MoTaNbC3 (P3m1)

This crystal was derived from VTaNbC3 (P3m1; itself made from TaC by substitution) by replacing V by Mo.

How was it computed?
The geometry is from r2SCAN (VASP, 520 eV cutoff) under symmetry constraints. Values from PBEsol (GPAW) and the machine-learned potential MACE-MPA-0 follow a separate relaxation.

Computing times, on virtual CPUs of a shared Intel Xeon server
Method | k-points | One run
r2SCAN (VASP) | 13×13×5 | not given
r2SCAN (GPAW) | 13×13×5 | 2.1 min on 4 CPUs
PBEsol (GPAW) | 13×13×5 | 2.4 min on 2 CPUs
TPSS (VASP) | 13×13×5 | not given
MACE-MPA-0 | n/a | under 1 s on 1 CPU
One run is the wall time to compute the 6-atom cell from scratch, at fixed geometry with those k-points, plus any analysis of its bands, orbitals and charges, which differs between methods.

A machine-learned potential finds that this structure, once disturbed, distorts and gains at least 10 meV per atom. The formation energy's elemental references include diamond-cubic C. The density of states is a broadened average over interpolated bands, and can be 20% or more from the value at the Fermi level itself.

Where are the atoms?
The crystal is trigonal (P3m1). Its primitive cell in fractional coordinates:
a, b, c = 3.139, 3.139, 7.684 Å; α, β, γ = 90°, 90°, 120°
C 0.3333 0.6667 0.8287
C 0 0 0.5019
C 0.6667 0.3333 0.1691
Mo 0.6667 0.3333 0.6671
Nb 0 0 0.9974
Ta 0.3333 0.6667 0.3357

What does the calculation predict?
Method | Formation energy (eV/atom) | Volume per atom (Å³) | Density of states at E_F (states/eV per atom)
r2SCAN | −0.436 | 10.93 | 0.46
PBEsol | −0.411 | 10.69 | 0.46
MACE-MPA-0 | −0.354 | 11.07 | n/a

It has no band gap in r2SCAN, and the states at the Fermi level are mainly Mo d and Nb d.

What is known of its stability?
At 0 K, MACE-MPA-0 finds it unstable, with imaginary vibration at the zone centre (down to 48i cm⁻¹).